Trigonal RbSrCaO6I from first principles

This crystal was built from RbSr2O6I (R-3) by replacing 50% of the Sr by Ca in an ordered pattern.

Structure relaxed by r2SCAN in our DFT code. Also run on that structure: the hybrid HSE06 (VASP). Relaxed separately: PBEsol (our DFT code).

Computing times, on virtual CPUs of a shared AMD EPYC server
Method | k-points | One run
r2SCAN (our DFT code) | 5×5×5 | 61 s on 1 CPU
PBEsol (our DFT code) | 5×5×5 | 25 s on 1 CPU
r2SCAN+D4 (our DFT code) | 5×5×5 | 34 s on 1 CPU
TASK (VASP) | 5×5×5 | not given
HSE06 (VASP) | 3×3×3 | not given
revM11 (VASP) | 3×3×3 | not given
HSE06+BSE (VASP) | 5×5×5 | not given
One run is the wall time to compute the 10-atom cell from scratch, at fixed geometry with those k-points, plus any analysis of its bands, orbitals and charges, which differs between methods. The time of a method with +BSE in its name includes its semilocal bands and screening, but not the run whose gap it borrows.

Spin-orbit coupling is left out of the properties listed below, though the crystal holds I. The formation energy's elemental references include the I2 molecule.

The crystal is trigonal (R3). Its primitive cell in POSCAR format:
RbSrCaO6I
1.0
3.1105 1.7959 4.8219
-3.1105 1.7959 4.8219
0 -3.5917 4.8219
O Rb Ca Sr I
6 1 1 1 1
Direct
0.4306 0.6567 0.1757
0.5503 0.3429 0.8351
0.1757 0.4306 0.6567
0.8351 0.5503 0.3429
0.6567 0.1757 0.4306
0.3429 0.8351 0.5503
0.9986 0.9986 0.9986
0.2834 0.2834 0.2834
0.7269 0.7269 0.7269
0.4998 0.4998 0.4998

Property | r2SCAN | HSE06 | PBEsol
Band gap (eV) | 3.37 | 4.47 | 2.59
Formation energy (eV/atom) | −1.888 | n/a | −1.819
Volume per atom (Å³) | 16.16 | n/a | 16.04
Mean static permittivity | 8.7 | n/a | 9.3

In r2SCAN the gap is indirect; the valence edge is mainly O p. revM11 typically makes a semiconductor's gap 4.3 eV too wide. The hybrid revM11 in the program VASP disagrees on the band gap, giving 9.96 eV. Excitons were added by the Bethe-Salpeter equation (HSE06+BSE, in VASP), on PBEsol bands moved rigidly to the gap of HSE06. In tests, such excitons' binding energies lay up to 35% above those of published calculations. The ions are held still. In a polar crystal their screening weakens the real binding, at times severalfold if it is well under 1 eV. The equation's k-mesh and limited bands can put its refractive index 5% off, or 10% near the absorption edge. HSE06's gap is often 1 to 3 eV too narrow in a wide-gap crystal, and about 1 eV in a thin film, which puts the excitons too low by as much, and an index up to 15% too high. In HSE06+BSE, the lowest direct exciton's binding energy is 1.76 eV and the mean refractive index at 589 nm is 1.86. The binding energy counts from the smallest direct gap, and that exciton is dark or weak.

At 0 K, r2SCAN finds no imaginary vibration at the zone centre. Its r2SCAN energy of mixing from RbSr2O6I and RbCa2O6I in the R-3 structure is +11 meV/atom.